Relaxed structures: BeReN2

In BeReN2, every Be atom was replaced by Mg or Zn. Each began in the structure of BeReN2, and the atoms and the lattice relaxed within its symmetry.

BeReN2 (P63/mmc), unstable to distortion according to a learned potential, relaxed in r2SCAN (VASP):
{"group": "P6_3/mmc", "cell": {"a": 2.744, "c": 10.159}, "sites": [["Be", "2a", 0, 0, 0], ["N", "4f", "1/3", "2/3", 0.1092], ["Re", "2d", "1/3", "2/3", 0.75]]}

MgReN2 (P63/mmc), relaxed in PBEsol (VASP):
{"group": "P6_3/mmc", "cell": {"a": 2.881, "c": 10.813}, "sites": [["Mg", "2a", 0, 0, 0], ["N", "4f", "1/3", "2/3", 0.1274], ["Re", "2d", "1/3", "2/3", 0.75]]}

ZnReN2 (P63/mmc), unstable to distortion according to a learned potential, relaxed in PBEsol (VASP):
{"group": "P6_3/mmc", "cell": {"a": 2.8, "c": 12.389}, "sites": [["N", "4f", "1/3", "2/3", 0.1459], ["Re", "2d", "1/3", "2/3", 0.75], ["Zn", "2a", 0, 0, 0]]}
